Crystal record: V2CrMo3Mn6 (I4mm)

V2CrMo3Mn6 was built from VCr2Mn3 (P4/mmm) by replacing 75% of the Cr by Mo in an ordered pattern.

The geometry is from r2SCAN (VASP, 500 eV cutoff) under symmetry constraints. Values from PBEsol (VASP) and the machine-learned potential SevenNet-l3i5 follow a separate relaxation.

Computing times, on virtual CPUs of a shared Intel Xeon server
Method | k-points | One run
r2SCAN (VASP) | 8×8×8 | 3.4 min on 12 CPUs
PBEsol (VASP) | 8×8×8 | 2.2 min on 8 CPUs
SevenNet-l3i5 | n/a | 1.1 s on 1 CPU
One run is the wall time to compute the 12-atom cell from scratch, at fixed geometry with those k-points, plus any analysis of its bands, orbitals and charges, which differs between methods.

The properties listed below are for a state with no moment on Cr or Mn. The formation energy's elemental references include antiferromagnetic fcc Mn. The density of states is a broadened average over interpolated bands, and can be 20% or more from the value at the Fermi level itself. A review of the runs doubts the formation energy from r2SCAN (VASP), as a missing or small moment may come from starting with too little spin, or none.

The crystal is tetragonal (I4mm). Its primitive cell in extended XYZ format, in Å:
12
Lattice="0 0 4.0611 0 -4.0611 0 8.9379 2.0306 -2.0306" pbc="T T T"
V 8.885 -2.031 2.031
V 8.913 0 0
Mo 2.932 0 0
Mo 2.954 -2.031 2.031
Mo 6.01 0 0
Cr 5.969 -2.031 2.031
Mn 4.64 -2.031 0
Mn 4.64 0 2.031
Mn 1.335 -2.031 0
Mn 1.335 0 2.031
Mn 7.476 -2.031 0
Mn 7.476 0 2.031

Formation energy (eV/atom): r2SCAN gives 0.202, PBEsol gives −0.041, SevenNet-l3i5 gives −0.148
Volume per atom (Å³): r2SCAN gives 12.28, PBEsol gives 12.06, SevenNet-l3i5 gives 12.33
Bulk modulus (GPa): SevenNet-l3i5 gives 248
Density of states within 0.4 eV of E_F (states/eV per atom): r2SCAN gives 0.98, PBEsol gives 1.09

It has no band gap in r2SCAN, and the states at the Fermi level are mainly Mn d and Mo d.

At 0 K, SevenNet-l3i5 finds no imaginary vibration in a supercell of 48 atoms. In r2SCAN it is unstable against its elements.